Relaxed structures: TiNbAlC

In TiNbAlC, every Ti atom was replaced by Mo or W. Each began in the structure of TiNbAlC, and the atoms and the lattice relaxed within its symmetry.

MoNbAlC (P-6m2), relaxed in LDA (VASP):
{"group": "P-6m2", "cell": {"a": 3.049, "c": 13.461}, "sites": [["Al", "1d", "1/3", "2/3", 0.5], ["Al", "1e", "2/3", "1/3", 0], ["C", "2g", 0, 0, 0.2589], ["Mo", "2i", "2/3", "1/3", 0.3427], ["Nb", "2h", "1/3", "2/3", 0.1648]]}

WNbAlC (P-6m2), relaxed in LDA (VASP):
{"group": "P-6m2", "cell": {"a": 3.038, "c": 13.548}, "sites": [["Al", "1d", "1/3", "2/3", 0.5], ["Al", "1e", "2/3", "1/3", 0], ["C", "2g", 0, 0, 0.258], ["Nb", "2h", "1/3", "2/3", 0.1638], ["W", "2i", "2/3", "1/3", 0.3438]]}
